Pd3PtAs8 (R-3)

Pd3PtAs8 was built from PtAs2 (Pa-3) by replacing 75% of the Pt by Pd in an ordered pattern.

VASP relaxed the cell in r2SCAN, with PBE PAW potentials (As, Pd, Pt), a 450 eV cutoff, Gaussian smearing of 0.1 eV. A copy was also relaxed with the machine-learned potential PET-OMAD-S.

Computing times, on virtual CPUs of a shared Intel Xeon server
Method | k-points | One run
r2SCAN (VASP) | 6×6×6 | not given
r2SCAN (GPAW) | 6×6×6 | 6.5 min on 8 CPUs
HSE06 (VASP) | 3×3×3 | not given
PET-OMAD-S | n/a | under 1 s on 1 CPU
One run is the wall time to compute the 12-atom cell from scratch, at fixed geometry with those k-points, plus any analysis of its bands, orbitals and charges, which differs between methods.

The density of states is a broadened average over interpolated bands, and can be 20% or more from the value at the Fermi level itself.

Formation energy (eV/atom): r2SCAN gives −0.424, PET-OMAD-S gives −0.390
Volume per atom (Å³): r2SCAN gives 18.20, PET-OMAD-S gives 17.94
Bulk modulus (GPa): PET-OMAD-S gives 124
Density of states within 0.4 eV of E_F (states/eV per atom): r2SCAN gives 0.16

It has no band gap in r2SCAN.

At 0 K, PET-OMAD-S finds no imaginary vibration at the zone centre.

The crystal is trigonal (R-3). Its primitive cell in POSCAR format:
Pd3PtAs8
1.0
6.0226 -0.0017 0.0017
-0.0017 6.0226 -0.0017
0.0017 -0.0017 6.0226
As Pd Pt
8 3 1
Direct
0.3836 0.3837 0.3848
0.1163 0.6152 0.8836
0.8848 0.1164 0.6163
0.6162 0.8838 0.1162
0.6164 0.6163 0.6152
0.8837 0.3848 0.1164
0.1152 0.8836 0.3837
0.3838 0.1162 0.8838
0 0 0
0.5 0 0.5
0.5 0.5 0
0 0.5 0.5